Relaxed structures: InF3

In InF3, every F atom was replaced by Cl or Br. Each began in the structure of InF3, and the atoms and the lattice relaxed within its symmetry.

InCl3 (R-3c), relaxed in r2SCAN (VASP):
{"group": "R-3c", "cell": {"a": 6.293, "c": 17.279}, "sites": [["Cl", "18e", 0, 0.3345, 0.25], ["In", "6b", 0, 0, 0]]}

InBr3 (R-3c), relaxed in r2SCAN (VASP):
{"group": "R-3c", "cell": {"a": 6.707, "c": 18.334}, "sites": [["Br", "18e", 0, 0.3327, 0.75], ["In", "6b", 0, 0, 0]]}
